Relaxed structures: Sc3PTe

In Sc3PTe, one Te atom in 6 was replaced by Se or Br. All runs used one cell of 30 atoms, in which the atoms and the lattice relaxed.

Sc3PTe (started in P21/m), relaxed in HSE06:
{"group": "P-1", "cell": {"a": 3.897, "b": 6.423, "c": 8.673, "alpha": 83.87, "beta": 89.99, "gamma": 89.99}, "sites": [["P", "2i", 0.2501, 0.2619, 0.9167], ["Sc", "2i", 0.2499, 0.4795, 0.1655], ["Sc", "2i", 0.2499, 0.9801, 0.1594], ["Sc", "2i", 0.2502, 0.3157, 0.588], ["Te", "2i", 0.2501, 0.7995, 0.6538]]}

Sc3PTe (started in P21/m), relaxed in HISS:
{"group": "P-1", "cell": {"a": 3.887, "b": 6.422, "c": 8.695, "alpha": 83.78, "beta": 89.99, "gamma": 89.99}, "sites": [["P", "2i", 0.25, 0.2625, 0.9192], ["Sc", "2i", 0.2499, 0.479, 0.1668], ["Sc", "2i", 0.25, 0.9784, 0.1592], ["Sc", "2i", 0.2502, 0.3149, 0.5873], ["Te", "2i", 0.2501, 0.8022, 0.6554]]}

Se substituting for Te in Sc3PTe (P21/m), 1 in 6, relaxed in r2SCAN:
30
Lattice="6.4023 -3.9046 0.0174 -0.8508 3.9048 8.5977 -6.4034 -7.8109 -0.0169" pbc="T T T"
P -4.806 -6.841 0.715
P 1.597 -6.836 0.74
P 1.589 -2.919 0.732
Sc -3.226 -8.781 1.408
Sc -0.022 -8.8 1.364
Sc -3.221 -4.887 1.405
Sc -0.021 -4.879 1.363
Sc 3.175 -4.881 1.423
Sc -0.031 -0.966 1.38
Te -1.599 -6.844 2.99
Te -1.62 -2.935 2.98
Te 4.779 -2.912 3.025
Sc 1.645 -2.932 3.541
Sc 1.617 -6.959 3.599
Sc -4.791 -6.705 3.586
Sc -2.529 -1.004 5.047
Sc -2.513 -4.892 5.061
Sc 3.829 -0.939 5.056
Te 0.775 -4.898 5.608
Te 0.756 -0.965 5.607
Se -5.537 -4.879 5.694
Sc -0.791 -6.891 7.176
Sc -4.025 -2.969 7.159
Sc -0.826 -2.936 7.213
Sc 2.373 -2.924 7.187
Sc -0.806 1.036 7.176
Sc 2.36 1.01 7.173
P -2.435 -0.968 7.84
P -2.424 -4.904 7.86
P 3.949 -0.963 7.867

Se substituting for Te in Sc3PTe (P21/m), 1 in 6, relaxed in PBEsol (doubtful: it relaxed to a cell whose proportions differ from the given one's by over 8%):
30
Lattice="6.3227 -3.8702 0.025 -0.8294 3.8709 8.4599 -6.324 -7.7425 -0.025" pbc="T T T"
P -4.754 -6.782 0.735
P 1.568 -6.776 0.772
P 1.559 -2.892 0.753
Sc -0.039 -8.726 1.343
Sc -0.039 -4.833 1.344
Sc -3.182 -8.706 1.364
Sc -3.179 -4.845 1.358
Sc 3.135 -4.835 1.39
Sc -0.05 -0.957 1.362
Te -1.619 -2.911 2.949
Te -1.597 -6.783 2.955
Te 4.705 -2.885 3
Sc 1.586 -6.898 3.536
Sc -4.741 -6.649 3.513
Sc 1.614 -2.903 3.476
Sc -2.467 -4.849 4.987
Sc -2.472 -0.99 4.973
Sc 3.809 -0.934 4.995
Te 0.79 -4.852 5.498
Te 0.769 -0.958 5.497
Se -5.43 -4.835 5.569
Sc -0.749 -6.837 7.054
Sc -3.962 -2.945 7.058
Sc -0.787 -2.91 7.096
Sc 2.348 -2.897 7.095
Sc -0.769 1.035 7.052
Sc 2.336 1.002 7.078
P -2.37 -4.867 7.697
P -2.385 -0.956 7.679
P 3.912 -0.953 7.719

Se substituting for Te in Sc3PTe (P21/m), 1 in 6, relaxed in HSE06:
30
Lattice="6.419 -3.875 -0.0084 -0.8878 3.8749 8.5767 -6.4201 -7.7518 0.0093" pbc="T T T"
P -4.811 -6.788 0.712
P 1.611 -6.785 0.712
P 1.601 -2.896 0.707
Sc -3.227 -8.712 1.427
Sc -0.014 -8.733 1.353
Sc -3.223 -4.85 1.431
Sc -0.012 -4.842 1.356
Sc 3.191 -4.846 1.419
Sc -0.023 -0.959 1.373
Te -1.567 -6.795 2.981
Te -1.588 -2.91 2.973
Te 4.817 -2.889 2.99
Sc 1.648 -2.909 3.526
Sc 1.608 -6.911 3.587
Sc -4.818 -6.65 3.599
Sc -2.573 -1.004 5.039
Sc 3.808 -0.927 5.02
Sc -2.534 -4.853 5.05
Te 0.718 -4.857 5.599
Te 0.7 -0.962 5.596
Se -5.631 -4.843 5.71
Sc -4.077 -2.95 7.141
Sc 2.339 -2.902 7.148
Sc 2.326 1.005 7.13
Sc -0.836 -6.842 7.162
Sc -0.87 -2.912 7.202
Sc -0.851 1.029 7.161
P -2.485 -0.961 7.846
P 3.916 -0.956 7.849
P -2.474 -4.867 7.864

Se substituting for Te in Sc3PTe (P21/m), 1 in 6, relaxed in HISS:
30
Lattice="6.4182 -3.8653 -0.0169 -0.899 3.8654 8.5973 -6.42 -7.7335 0.0179" pbc="T T T"
P -4.804 -6.77 0.699
P 1.615 -6.769 0.687
P 1.608 -2.89 0.686
Sc -3.227 -8.69 1.443
Sc -0.007 -8.712 1.354
Sc -0.001 -4.832 1.357
Sc 3.193 -4.838 1.43
Sc -0.011 -0.955 1.379
Sc -3.223 -4.836 1.453
Te -1.549 -6.78 2.973
Te -1.564 -2.903 2.971
Te 4.827 -2.881 2.977
Sc 1.645 -2.906 3.54
Sc 1.595 -6.901 3.599
Sc -4.828 -6.621 3.623
Sc -2.582 -1.006 5.044
Sc 3.811 -0.917 5.019
Sc -2.523 -4.846 5.053
Te 0.692 -4.847 5.627
Te 0.676 -0.958 5.619
Se -5.685 -4.832 5.748
Sc 2.328 -2.893 7.148
Sc 2.314 1.002 7.13
Sc -0.86 -6.824 7.187
Sc -4.091 -2.945 7.151
Sc -0.891 -2.904 7.219
Sc -0.874 1.023 7.184
P -2.493 -4.854 7.901
P -2.503 -0.961 7.886
P 3.901 -0.953 7.886

Br substituting for Te in Sc3PTe (P21/m), 1 in 6, relaxed in r2SCAN:
30
Lattice="6.4367 -3.9016 -0.0122 -0.8961 3.9006 8.6277 -6.4378 -7.8049 0.0143" pbc="T T T"
P -4.825 -6.834 0.73
P 1.616 -6.829 0.725
P 1.606 -2.921 0.717
Sc -3.236 -8.781 1.419
Sc -0.014 -8.783 1.369
Sc -3.235 -4.886 1.429
Sc -0.014 -4.881 1.376
Sc 3.206 -4.869 1.408
Sc -0.02 -0.969 1.376
Te -1.593 -6.86 3.001
Te -1.608 -2.92 2.985
Te 4.822 -2.901 3.018
Sc 1.67 -6.857 3.532
Sc -4.785 -6.792 3.547
Sc 1.644 -2.933 3.54
Sc -2.455 -4.897 5.058
Sc -2.566 -0.996 5.07
Sc 3.79 -0.939 5.055
Te 0.727 -4.914 5.628
Te 0.714 -0.947 5.625
Br -5.75 -4.877 5.791
Sc -4.088 -2.925 7.224
Sc -0.876 -2.921 7.244
Sc 2.339 -2.93 7.197
Sc 2.346 0.973 7.206
Sc -0.893 -6.825 7.267
Sc -0.898 0.96 7.264
P -2.51 -4.877 7.88
P -2.507 -0.98 7.897
P 3.936 -0.977 7.869

Br substituting for Te in Sc3PTe (P21/m), 1 in 6, relaxed in PBEsol (doubtful: it relaxed to a cell whose proportions differ from the given one's by over 8%):
30
Lattice="6.3631 -3.8644 -0.007 -0.8784 3.8646 8.4781 -6.3648 -7.7316 0.0079" pbc="T T T"
P -4.777 -6.771 0.745
P 1.575 -2.892 0.741
P 1.588 -6.765 0.752
Sc -0.031 -8.707 1.34
Sc -3.196 -8.699 1.376
Sc -3.196 -4.84 1.387
Sc -0.032 -4.833 1.358
Sc 3.168 -4.822 1.373
Sc -0.041 -0.956 1.357
Te -1.586 -6.799 2.971
Te -1.609 -2.894 2.956
Te 4.752 -2.869 2.997
Sc 1.636 -6.82 3.475
Sc -4.747 -6.708 3.48
Sc 1.611 -2.899 3.469
Sc -2.443 -4.849 4.988
Sc -2.53 -0.985 4.993
Sc 3.741 -0.931 4.981
Te 0.74 -4.863 5.506
Te 0.721 -0.939 5.507
Br -5.577 -4.828 5.642
Sc -0.851 -6.777 7.118
Sc -4.031 -2.898 7.111
Sc -0.843 -2.895 7.112
Sc 2.311 -2.901 7.093
Sc -0.86 0.97 7.118
Sc 2.322 0.965 7.103
P -2.458 -4.836 7.71
P -2.458 -0.963 7.724
P 3.901 -0.968 7.703

Br substituting for Te in Sc3PTe (P21/m), 1 in 6, relaxed in HSE06:
30
Lattice="6.4541 -3.8707 -0.0304 -0.9233 3.8689 8.6229 -6.4542 -7.7415 0.033" pbc="T T T"
P -4.828 -6.78 0.723
P 1.628 -6.774 0.7
P 1.618 -2.897 0.689
Sc -3.237 -8.711 1.439
Sc -0.004 -8.712 1.369
Sc -3.236 -4.848 1.441
Sc -0.007 -4.842 1.369
Sc 3.22 -4.826 1.408
Sc -0.013 -0.963 1.372
Te -1.574 -6.801 2.992
Te -1.589 -2.897 2.976
Te 4.861 -2.882 2.991
Sc 1.676 -6.783 3.526
Sc 1.649 -2.912 3.536
Sc -4.794 -6.752 3.559
Sc 3.799 -0.931 5.038
Sc -2.466 -4.86 5.051
Sc -2.586 -0.989 5.069
Te 0.679 -4.873 5.634
Te 0.669 -0.942 5.626
Br -5.868 -4.837 5.824
Sc -4.133 -2.913 7.214
Sc -0.908 -2.898 7.247
Sc 2.319 -2.907 7.176
Sc 2.32 0.975 7.176
Sc -0.926 -6.768 7.276
Sc -0.934 0.951 7.267
P -2.545 -4.836 7.905
P -2.549 -0.977 7.913
P 3.91 -0.967 7.876

Br substituting for Te in Sc3PTe (P21/m), 1 in 6, relaxed in HISS:
30
Lattice="6.4485 -3.8601 -0.0374 -0.932 3.8582 8.6508 -6.4488 -7.7206 0.0403" pbc="T T T"
P -4.818 -6.761 0.71
P 1.632 -6.755 0.678
P 1.625 -2.889 0.664
Sc 0.006 -8.686 1.378
Sc 0.002 -4.828 1.37
Sc 3.218 -4.812 1.42
Sc -0.001 -0.963 1.375
Sc -3.233 -8.689 1.458
Sc -3.233 -4.834 1.456
Te -1.562 -6.779 2.988
Te -1.572 -2.89 2.972
Te 4.876 -2.877 2.978
Sc 1.67 -6.74 3.535
Sc -4.793 -6.754 3.579
Sc 1.641 -2.908 3.554
Sc 3.811 -0.93 5.048
Sc -2.455 -4.846 5.057
Sc -2.575 -0.984 5.082
Te 0.653 -4.861 5.668
Te 0.644 -0.94 5.657
Br -5.937 -4.826 5.872
Sc -4.143 -2.909 7.226
Sc 2.308 -2.899 7.185
Sc 2.308 0.975 7.177
Sc -0.945 -6.744 7.308
Sc -0.925 -2.891 7.273
Sc -0.953 0.943 7.296
P 3.891 -0.963 7.922
P -2.559 -4.822 7.958
P -2.563 -0.978 7.962
